Relaxed structures: Pt2In3Ga

One point defect at a time was put into Pt2In3Ga: In vacancy (site 2 of 3); Ga interstitial. The perfect cell has 24 atoms. Its lattice was held, and the atoms relaxed.

A neutral In vacancy (site 2 of 3) in Pt2In3Ga (P-4m2), 24-atom cell, relaxed in PBE (VASP):
{"group": "I-4m2", "cell": {"a": 8.998, "c": 12.811}, "sites": [["Ga", "8g", 0.2482, 0.2482, 0], ["In", "2a", 0, 0, 0], ["In", "2b", 0, 0, 0.5], ["In", "2d", 0, 0.5, 0.75], ["In", "4e", 0, 0, 0.2475], ["In", "4f", 0, 0.5, 0.0087], ["In", "8h", 0.24, 0.26, 0.25], ["Pt", "8i", 0, 0.2434, 0.3841], ["Pt", "8i", 0, 0.2517, 0.882]]}

A neutral Ga interstitial in Pt2In3Ga (P-4m2), 24-atom cell, relaxed in PBE (VASP):
25
Lattice="0 8.9978 0 -8.9978 0 0 4.4989 4.4989 6.4055" pbc="T T T"
Ga -4.448 4.499 0.037
Ga -0.051 4.499 0.037
In -2.249 2.252 0.055
In -2.249 6.745 0.055
Ga -6.748 8.998 1.348
Pt -4.532 2.26 1.529
Pt 0.033 2.26 1.529
Pt -4.532 6.738 1.529
Pt 0.033 6.738 1.529
In -2.249 2.311 3.18
In -4.476 4.499 3.221
In -0.023 4.499 3.221
In -2.249 6.687 3.18
In -4.501 8.998 3.248
In 0.002 8.998 3.248
In 2.249 6.704 3.283
In 2.249 11.292 3.283
Pt -2.249 8.998 4.713
Pt 2.249 4.499 4.905
Pt -2.249 4.499 4.995
Pt 2.249 8.998 4.963
In -2.249 6.945 6.336
In -2.249 11.05 6.336
Ga 0.126 4.499 6.354
Ga 4.373 4.499 6.354
